Relaxed structures: W2Mo

In W2Mo, every Mo atom was replaced by Ti, Co, Nb or Ru. Each began in the structure of W2Mo, and the atoms and the lattice relaxed within its symmetry.

W2Mo (Cmcm), relaxed in HSE06:
{"group": "Cmcm", "cell": {"a": 3.149, "b": 13.378, "c": 4.465}, "sites": [["Mo", "4c", 0, 0.4168, 0.75], ["W", "4c", 0, 0.083, 0.75], ["W", "4c", 0, 0.2498, 0.25]]}

W2Ti (Cmcm), relaxed in r2SCAN:
{"group": "Cmcm", "cell": {"a": 3.151, "b": 13.333, "c": 4.544}, "sites": [["Ti", "4c", 0, 0.4191, 0.75], ["W", "4c", 0, 0.0871, 0.75], ["W", "4c", 0, 0.2546, 0.25]]}

W2Ti (Cmcm), relaxed in PBEsol:
{"group": "Cmcm", "cell": {"a": 3.13, "b": 13.276, "c": 4.499}, "sites": [["Ti", "4c", 0, 0.4188, 0.75], ["W", "4c", 0, 0.0862, 0.75], ["W", "4c", 0, 0.254, 0.25]]}

W2Ti (Cmcm), relaxed in HSE06:
{"group": "Cmcm", "cell": {"a": 3.158, "b": 13.27, "c": 4.538}, "sites": [["Ti", "4c", 0, 0.4198, 0.75], ["W", "4c", 0, 0.0879, 0.75], ["W", "4c", 0, 0.2547, 0.25]]}

W2Co (Cmcm), relaxed in r2SCAN:
{"group": "Cmcm", "cell": {"a": 3.815, "b": 11.741, "c": 3.763}, "sites": [["Co", "4c", 0, 0.4245, 0.25], ["W", "4c", 0, 0.0746, 0.25], ["W", "4c", 0, 0.2457, 0.75]]}

W2Co (Cmcm), relaxed in PBEsol:
{"group": "Cmcm", "cell": {"a": 3.791, "b": 11.627, "c": 3.778}, "sites": [["Co", "4c", 0, 0.4241, 0.25], ["W", "4c", 0, 0.0746, 0.25], ["W", "4c", 0, 0.2458, 0.75]]}

W2Co (Cmcm), relaxed in HSE06:
{"group": "Cmcm", "cell": {"a": 3.824, "b": 11.753, "c": 3.72}, "sites": [["Co", "4c", 0, 0.4254, 0.25], ["W", "4c", 0, 0.0748, 0.25], ["W", "4c", 0, 0.2449, 0.75]]}

W2Nb (Cmcm), relaxed in r2SCAN:
{"group": "Cmcm", "cell": {"a": 3.201, "b": 13.644, "c": 4.534}, "sites": [["Nb", "4c", 0, 0.4166, 0.75], ["W", "4c", 0, 0.0864, 0.75], ["W", "4c", 0, 0.2525, 0.25]]}

W2Nb (Cmcm), relaxed in PBEsol:
{"group": "Cmcm", "cell": {"a": 3.18, "b": 13.563, "c": 4.509}, "sites": [["Nb", "4c", 0, 0.4165, 0.75], ["W", "4c", 0, 0.086, 0.75], ["W", "4c", 0, 0.2522, 0.25]]}

W2Nb (Cmcm), relaxed in HSE06:
{"group": "Cmcm", "cell": {"a": 3.199, "b": 13.608, "c": 4.515}, "sites": [["Nb", "4c", 0, 0.4167, 0.75], ["W", "4c", 0, 0.0865, 0.75], ["W", "4c", 0, 0.2526, 0.25]]}

W2Ru (Cmcm), unstable to distortion according to a learned potential, relaxed in r2SCAN:
{"group": "Cmcm", "cell": {"a": 3.857, "b": 12.16, "c": 3.897}, "sites": [["Ru", "4c", 0, 0.4188, 0.75], ["W", "4c", 0, 0.0753, 0.75], ["W", "4c", 0, 0.2462, 0.25]]}

W2Ru (Cmcm), unstable to distortion according to a learned potential, relaxed in PBEsol:
{"group": "Cmcm", "cell": {"a": 3.857, "b": 12.05, "c": 3.88}, "sites": [["Ru", "4c", 0, 0.419, 0.75], ["W", "4c", 0, 0.0757, 0.75], ["W", "4c", 0, 0.2463, 0.25]]}

W2Ru (Cmcm), unstable to distortion according to a learned potential, relaxed in HSE06:
{"group": "Cmcm", "cell": {"a": 3.79, "b": 12.238, "c": 3.904}, "sites": [["Ru", "4c", 0, 0.4191, 0.75], ["W", "4c", 0, 0.0747, 0.75], ["W", "4c", 0, 0.2456, 0.25]]}

W2Ti (Cmcm), held on the lattice of W2Mo, relaxed in r2SCAN:
{"group": "Cmcm", "cell": {"a": 3.162, "b": 13.414, "c": 4.473}, "sites": [["Ti", "4c", 0, 0.4192, 0.75], ["W", "4c", 0, 0.0868, 0.75], ["W", "4c", 0, 0.2546, 0.25]]}

W2Ti (Cmcm), held on the lattice of W2Mo, relaxed in PBEsol:
{"group": "Cmcm", "cell": {"a": 3.146, "b": 13.349, "c": 4.448}, "sites": [["Ti", "4c", 0, 0.4189, 0.75], ["W", "4c", 0, 0.0861, 0.75], ["W", "4c", 0, 0.2541, 0.25]]}

W2Ti (Cmcm), held on the lattice of W2Mo, relaxed in HSE06:
{"group": "Cmcm", "cell": {"a": 3.149, "b": 13.378, "c": 4.465}, "sites": [["Ti", "4c", 0, 0.42, 0.75], ["W", "4c", 0, 0.0873, 0.75], ["W", "4c", 0, 0.2548, 0.25]]}
